Relaxed structures: Pt4CuZn3

Biaxial strain was applied to Pt4CuZn3 in the (110) plane. Positive strain is tensile. Indices refer to the conventional cell of the ordered crystal (I4/mmm). On the tetragonal axes of the simpler crystal in which Cu and Zn aren't told apart, (110) is of the type {100}. The atoms and the rest of the lattice relaxed, so that the only stress is the imposed one.

Pt4CuZn3 (I4/mmm), relaxed in PBEsol (VASP):
{"group": "I4/mmm", "cell": {"a": 3.99, "c": 13.857}, "sites": [["Cu", "2a", 0, 0, 0], ["Pt", "8g", 0, 0.5, 0.1247], ["Zn", "2b", 0, 0, 0.5], ["Zn", "4e", 0, 0, 0.2495]]}

Pt4CuZn3 (I4/mmm), -3% biaxial strain in the (110) plane, relaxed in r2SCAN (VASP):
{"group": "Fmmm", "cell": {"a": 5.509, "b": 5.87, "c": 13.486}, "sites": [["Cu", "4a", 0, 0, 0], ["Pt", "16j", 0.25, 0.25, 0.1247], ["Zn", "4b", 0, 0, 0.5], ["Zn", "8i", 0, 0, 0.2495]]}

Pt4CuZn3 (I4/mmm), -3% biaxial strain in the (110) plane, relaxed in PBEsol (VASP):
{"group": "Fmmm", "cell": {"a": 5.473, "b": 5.833, "c": 13.441}, "sites": [["Cu", "4a", 0, 0, 0], ["Pt", "16j", 0.25, 0.25, 0.1246], ["Zn", "4b", 0, 0, 0.5], ["Zn", "8i", 0, 0, 0.2495]]}

Pt4CuZn3 (I4/mmm), -1.5% biaxial strain in the (110) plane, relaxed in r2SCAN (VASP):
{"group": "Fmmm", "cell": {"a": 5.594, "b": 5.763, "c": 13.695}, "sites": [["Cu", "4a", 0, 0, 0], ["Pt", "16j", 0.25, 0.25, 0.1248], ["Zn", "4b", 0, 0, 0.5], ["Zn", "8i", 0, 0, 0.2494]]}

Pt4CuZn3 (I4/mmm), -1.5% biaxial strain in the (110) plane, relaxed in PBEsol (VASP):
{"group": "Fmmm", "cell": {"a": 5.558, "b": 5.727, "c": 13.649}, "sites": [["Cu", "4a", 0, 0, 0], ["Pt", "16j", 0.25, 0.25, 0.1246], ["Zn", "4b", 0, 0, 0.5], ["Zn", "8i", 0, 0, 0.2495]]}

Pt4CuZn3 (I4/mmm), +1.5% biaxial strain in the (110) plane, relaxed in r2SCAN (VASP):
{"group": "Fmmm", "cell": {"a": 5.609, "b": 5.764, "c": 14.112}, "sites": [["Cu", "4a", 0, 0, 0], ["Pt", "16j", 0.25, 0.25, 0.1249], ["Zn", "4b", 0, 0, 0.5], ["Zn", "8i", 0, 0, 0.2495]]}

Pt4CuZn3 (I4/mmm), +1.5% biaxial strain in the (110) plane, relaxed in PBEsol (VASP):
{"group": "Fmmm", "cell": {"a": 5.573, "b": 5.727, "c": 14.065}, "sites": [["Cu", "4a", 0, 0, 0], ["Pt", "16j", 0.25, 0.25, 0.1248], ["Zn", "4b", 0, 0, 0.5], ["Zn", "8i", 0, 0, 0.2495]]}

Pt4CuZn3 (I4/mmm), +3% biaxial strain in the (110) plane, relaxed in r2SCAN (VASP):
{"group": "Fmmm", "cell": {"a": 5.55, "b": 5.85, "c": 14.321}, "sites": [["Cu", "4a", 0, 0, 0], ["Pt", "16j", 0.25, 0.25, 0.125], ["Zn", "4b", 0, 0, 0.5], ["Zn", "8i", 0, 0, 0.2495]]}

Pt4CuZn3 (I4/mmm), +3% biaxial strain in the (110) plane, relaxed in PBEsol (VASP):
{"group": "Fmmm", "cell": {"a": 5.513, "b": 5.812, "c": 14.273}, "sites": [["Cu", "4a", 0, 0, 0], ["Pt", "16j", 0.25, 0.25, 0.1248], ["Zn", "4b", 0, 0, 0.5], ["Zn", "8i", 0, 0, 0.2495]]}

Pt4CuZn3 (I4/mmm), +3% biaxial strain in the (110) plane, other dimensions held, relaxed in r2SCAN (VASP):
{"group": "Fmmm", "cell": {"a": 5.679, "b": 5.85, "c": 14.321}, "sites": [["Cu", "4a", 0, 0, 0], ["Pt", "16j", 0.25, 0.25, 0.1251], ["Zn", "4b", 0, 0, 0.5], ["Zn", "8i", 0, 0, 0.2493]]}

Pt4CuZn3 (I4/mmm), +3% biaxial strain in the (110) plane, other dimensions held, relaxed in PBEsol (VASP):
{"group": "Fmmm", "cell": {"a": 5.643, "b": 5.812, "c": 14.273}, "sites": [["Cu", "4a", 0, 0, 0], ["Pt", "16j", 0.25, 0.25, 0.1248], ["Zn", "4b", 0, 0, 0.5], ["Zn", "8i", 0, 0, 0.2494]]}
